Crystal record: Hf3PtS4Te4 (P2/m)

The starting structure is that of HfS2 (P-3m1), with 1/2 of the S replaced by Te and 1/4 of the Hf replaced by Pt in one ordered arrangement.

We optimised the atoms and lattice with plane-wave r2SCAN+D3(BJ) in our DFT code, keeping the symmetry. We then ran the hybrid HSE06+D3(BJ) (our DFT code) on the result. For comparison we relaxed it with rVV10 (our DFT code).

Computing times, on virtual CPUs of a shared AMD EPYC server
Method | k-points | One run
r2SCAN+D3(BJ) (our DFT code) | 5×9×3 | 2.2 min on 1 CPU
r2SCAN+D3(BJ) (VASP) | 5×9×3 | not given
rVV10 (our DFT code) | 5×9×3 | 89 s on 1 CPU
MS-PBEl (VASP) | 5×9×3 | not given
r2SCAN+D3(BJ)-ATM (our DFT code) | 5×9×3 | 83 s on 1 CPU
HSE06+D3(BJ) (our DFT code) | 5×9×3 | 88 s on 12 CPUs
HSE03 (our DFT code) | 5×9×3 | 59 s on 12 CPUs
One run is the wall time to compute the 12-atom cell from scratch, at fixed geometry with those k-points, plus any analysis of its bands, orbitals and charges, which differs between methods.

The formation energy's elemental references include the S8 molecule. HSE06+D3(BJ) tends to make a metal's bands too wide and its moments too large, so a GGA is often nearer to measurement. The density of states is a broadened average over interpolated bands, and can be 20% or more from the value at the Fermi level itself.

data_Hf3PtS4Te4
_symmetry_space_group_name_H-M 'P2/m'
_symmetry_Int_Tables_number 10
_cell_length_a 6.649
_cell_length_b 3.753
_cell_length_c 12.795
_cell_angle_alpha 90
_cell_angle_beta 92.35
_cell_angle_gamma 90
loop_
_atom_site_label
_atom_site_fract_x
_atom_site_fract_y
_atom_site_fract_z
S1 0.2189 0.5 0.1567
S2 0.7912 0 0.0583
Te1 0.2661 0.5 0.6853
Te2 0.267 0 0.4118
Hf1 0.0046 0 0.2207
Hf2 0 0.5 0.5
Pt1 0 0.5 0

Property | Method and value
Formation energy (eV/atom) | r2SCAN+D3(BJ) gives −1.027, rVV10 gives −0.863
Volume per atom (Å³) | r2SCAN+D3(BJ) gives 26.58, rVV10 gives 26.98
Bulk modulus (GPa) | rVV10 gives 27
Density of states within 0.4 eV of E_F (states/eV per atom) | r2SCAN+D3(BJ) gives 0.25, HSE06+D3(BJ) gives 0.20, rVV10 gives 0.32
Shear modulus (GPa) | rVV10 gives 16

It has no band gap in r2SCAN+D3(BJ). It has none in HSE06+D3(BJ) or HSE03 either.

At 0 K, rVV10 finds no imaginary vibration at the zone centre.